Relaxed structures: Ba2Ti2Fe2As4O

In Ba2Ti2Fe2As4O, one As atom in 12 (next to 4 Ti) was replaced by P or S. All runs used one cell of 33 atoms, in which the atoms and the lattice relaxed.

Ba2Ti2Fe2As4O (Fmmm), relaxed in r2SCAN:
{"group": "Fmmm", "cell": {"a": 5.664, "b": 5.667, "c": 27.078}, "sites": [["As", "8i", 0, 0, 0.2921], ["As", "8i", 0, 0, 0.434], ["Ba", "8i", 0, 0, 0.1352], ["Fe", "8f", 0.25, 0.25, 0.25], ["O", "4a", 0, 0, 0], ["Ti", "8e", 0.25, 0.25, 0]]}

Ba2Ti2Fe2As4O (Fmmm), relaxed in PBEsol:
{"group": "Fmmm", "cell": {"a": 5.624, "b": 5.628, "c": 26.452}, "sites": [["As", "8i", 0, 0, 0.2933], ["As", "8i", 0, 0, 0.4329], ["Ba", "8i", 0, 0, 0.1353], ["Fe", "8f", 0.25, 0.25, 0.25], ["O", "4a", 0, 0, 0], ["Ti", "8e", 0.25, 0.25, 0]]}

P substituting for As (next to 4 Ti) in Ba2Ti2Fe2As4O (Fmmm), 1 in 12, relaxed in r2SCAN:
{"group": "Fmm2", "cell": {"a": 5.66, "b": 16.967, "c": 27.006}, "sites": [["As", "4a", 0, 0, 0.2919], ["As", "4a", 0, 0, 0.4344], ["As", "4a", 0, 0, 0.7071], ["As", "8c", 0, 0.1664, 0.9345], ["As", "8c", 0, 0.1666, 0.7919], ["As", "8c", 0, 0.1667, 0.2073], ["As", "8c", 0, 0.1667, 0.0667], ["Ba", "4a", 0, 0, 0.1339], ["Ba", "4a", 0, 0, 0.8648], ["Ba", "8c", 0, 0.165, 0.6343], ["Ba", "8c", 0, 0.1668, 0.3648], ["Fe", "8b", 0.25, 0.25, 0.2496], ["Fe", "16e", 0.25, 0.0833, 0.2495], ["O", "4a", 0, 0, 0.0013], ["O", "8c", 0, 0.1667, 0.5012], ["P", "4a", 0, 0, 0.563], ["Ti", "8b", 0.25, 0.25, 0.0001], ["Ti", "16e", 0.2483, 0.0827, 0.5012]]}

P substituting for As (next to 4 Ti) in Ba2Ti2Fe2As4O (Fmmm), 1 in 12, relaxed in PBEsol:
{"group": "Fmm2", "cell": {"a": 5.623, "b": 16.853, "c": 26.373}, "sites": [["As", "4a", 0, 0, 0.293], ["As", "4a", 0, 0, 0.4334], ["As", "4a", 0, 0, 0.7059], ["As", "8c", 0, 0.1663, 0.9333], ["As", "8c", 0, 0.1666, 0.7929], ["As", "8c", 0, 0.1667, 0.2061], ["As", "8c", 0, 0.167, 0.0679], ["Ba", "4a", 0, 0, 0.1338], ["Ba", "4a", 0, 0, 0.8647], ["Ba", "8c", 0, 0.1647, 0.6344], ["Ba", "8c", 0, 0.1667, 0.3646], ["Fe", "8b", 0.25, 0.25, 0.2495], ["Fe", "16e", 0.2499, 0.0833, 0.2495], ["O", "4a", 0, 0, 0.0015], ["O", "8c", 0, 0.1667, 0.5013], ["P", "4a", 0, 0, 0.5641], ["Ti", "8b", 0.25, 0.25, 0], ["Ti", "16e", 0.2484, 0.0828, 0.5014]]}

S substituting for As (next to 4 Ti) in Ba2Ti2Fe2As4O (Fmmm), 1 in 12, relaxed in r2SCAN:
{"group": "Fmm2", "cell": {"a": 5.654, "b": 16.952, "c": 26.983}, "sites": [["As", "4a", 0, 0, 0.291], ["As", "4a", 0, 0, 0.4346], ["As", "4a", 0, 0, 0.7054], ["As", "8c", 0, 0.1658, 0.0676], ["As", "8c", 0, 0.1664, 0.7911], ["As", "8c", 0, 0.1666, 0.9352], ["As", "8c", 0, 0.1668, 0.2065], ["Ba", "4a", 0, 0, 0.133], ["Ba", "4a", 0, 0, 0.8632], ["Ba", "8c", 0, 0.1661, 0.6335], ["Ba", "8c", 0, 0.1667, 0.3635], ["Fe", "8b", 0.25, 0.25, 0.2488], ["Fe", "16e", 0.25, 0.0833, 0.2485], ["O", "4a", 0, 0, 0.008], ["O", "8c", 0, 0.166, 0.5065], ["S", "4a", 0, 0, 0.5629], ["Ti", "8b", 0.25, 0.25, 0.0017], ["Ti", "16e", 0.2487, 0.0835, 0.9999]]}

S substituting for As (next to 4 Ti) in Ba2Ti2Fe2As4O (Fmmm), 1 in 12, relaxed in PBEsol:
{"group": "Fmm2", "cell": {"a": 5.615, "b": 16.828, "c": 26.346}, "sites": [["As", "4a", 0, 0, 0.292], ["As", "4a", 0, 0, 0.4338], ["As", "4a", 0, 0, 0.704], ["As", "8c", 0, 0.1659, 0.0687], ["As", "8c", 0, 0.1665, 0.7919], ["As", "8c", 0, 0.1667, 0.9344], ["As", "8c", 0, 0.1667, 0.2047], ["Ba", "4a", 0, 0, 0.1322], ["Ba", "4a", 0, 0, 0.8629], ["Ba", "8c", 0, 0.1654, 0.6327], ["Ba", "8c", 0, 0.1668, 0.3631], ["Fe", "8b", 0.25, 0.25, 0.2483], ["Fe", "16e", 0.2498, 0.0833, 0.2482], ["O", "4a", 0, 0, 0.0102], ["O", "8c", 0, 0.166, 0.5086], ["S", "4a", 0, 0, 0.5635], ["Ti", "8b", 0.25, 0.25, 0.0017], ["Ti", "16e", 0.2493, 0.0833, 0.0001]]}
